Relaxed structures: Zr3HfO8

Biaxial strain was applied to Zr3HfO8 in the (001) plane. Positive strain is tensile. Indices refer to the conventional cell of the ordered crystal (Amm2). On the tetragonal axes of the simpler crystal in which Hf and Zr aren't told apart, (001) is of the type {001}. The atoms and the rest of the lattice relaxed, so that the only stress is the imposed one.

Zr3HfO8 (Amm2), -0.75% biaxial strain in the (001) plane, relaxed in PBEsol (VASP):
{"group": "Amm2", "cell": {"a": 3.553, "b": 7.103, "c": 10.363}, "sites": [["Hf", "2a", 0, 0, 0.0006], ["O", "2b", 0.5, 0, 0.1], ["O", "2b", 0.5, 0, 0.3519], ["O", "2b", 0.5, 0, 0.6023], ["O", "2b", 0.5, 0, 0.8525], ["O", "4d", 0, 0.2476, 0.1478], ["O", "4d", 0, 0.2485, 0.8989], ["Zr", "2a", 0, 0, 0.4995], ["Zr", "4e", 0.5, 0.2496, 0.75]]}

Zr3HfO8 (Amm2), +0.75% biaxial strain in the (001) plane, relaxed in PBEsol (VASP):
{"group": "Amm2", "cell": {"a": 3.606, "b": 7.211, "c": 10.297}, "sites": [["Hf", "2a", 0, 0, 0.0007], ["O", "2b", 0.5, 0, 0.099], ["O", "2b", 0.5, 0, 0.3508], ["O", "2b", 0.5, 0, 0.6011], ["O", "2b", 0.5, 0, 0.8514], ["O", "4d", 0, 0.2474, 0.1489], ["O", "4d", 0, 0.2484, 0.8999], ["Zr", "2a", 0, 0, 0.4994], ["Zr", "4e", 0.5, 0.2496, 0.75]]}

Zr3HfO8 (Amm2), +1.5% biaxial strain in the (001) plane, other dimensions held, relaxed in PBEsol (VASP):
{"group": "Amm2", "cell": {"a": 3.633, "b": 7.264, "c": 10.331}, "sites": [["Hf", "2a", 0, 0, 0.0008], ["O", "2b", 0.5, 0, 0.0974], ["O", "2b", 0.5, 0, 0.3493], ["O", "2b", 0.5, 0, 0.5995], ["O", "2b", 0.5, 0, 0.8497], ["O", "4d", 0, 0.2472, 0.1505], ["O", "4d", 0, 0.2483, 0.9015], ["Zr", "2a", 0, 0, 0.4993], ["Zr", "4e", 0.5, 0.2497, 0.75]]}
